Nb6BC3 (Amm2)

Nb6BC3 was built from Nb3B2 (P4/mbm) by replacing 75% of the B by C in an ordered pattern.

Method
The geometry is from r2SCAN (our DFT code, 500 eV cutoff) under symmetry constraints. Values from PBEsol (our DFT code) and the machine-learned potential PET-OMAD-S follow a separate relaxation.

Computing times, on virtual CPUs of a shared Intel Xeon (Granite Rapids) server
Method | k-points | One run
r2SCAN (our DFT code) | 5×5×10 | 2.1 min on 1 CPU
r2SCAN (VASP) | 5×5×10 | not given
PBEsol (our DFT code) | 5×5×10 | 1.7 min on 1 CPU
PET-OMAD-S | n/a | under 1 s on 1 CPU
One run is the wall time to compute the 10-atom cell from scratch, at fixed geometry with those k-points, plus any analysis of its bands, orbitals and charges, which differs between methods.

The formation energy's elemental references include diamond-cubic C. The density of states is a broadened average over interpolated bands, and can be 20% or more from the value at the Fermi level itself.

Structure
data_Nb6BC3
_symmetry_space_group_name_H-M 'Amm2'
_symmetry_Int_Tables_number 38
_cell_length_a 3.226
_cell_length_b 8.818
_cell_length_c 8.596
_cell_angle_alpha 90
_cell_angle_beta 90
_cell_angle_gamma 90
loop_
_atom_site_label
_atom_site_fract_x
_atom_site_fract_y
_atom_site_fract_z
C1 0 0.3552 0.4995
C2 0 0 0.3713
B1 0 0 0.6295
Nb1 0 0.2483 0.2488
Nb2 0.5 0.1653 0.4974
Nb3 0.5 0 0.1658
Nb4 0.5 0 0.8421

Properties
Formation energy (eV/atom): r2SCAN gives −0.375, PBEsol gives −0.364, PET-OMAD-S gives −0.392
Volume per atom (Å³): r2SCAN gives 12.23, PBEsol gives 11.92, PET-OMAD-S gives 11.88
Bulk modulus (GPa): PET-OMAD-S gives 253
Density of states within 0.4 eV of E_F (states/eV per atom): r2SCAN gives 0.38, PBEsol gives 0.40

It has no band gap in r2SCAN, and the states at the Fermi level are mainly Nb d.

Stability
At 0 K, PET-OMAD-S finds no imaginary vibration in a supercell of 20 atoms. Its r2SCAN energy of mixing from Nb3B2 and Nb3C2 in the P4/mbm structure is +19 meV/atom.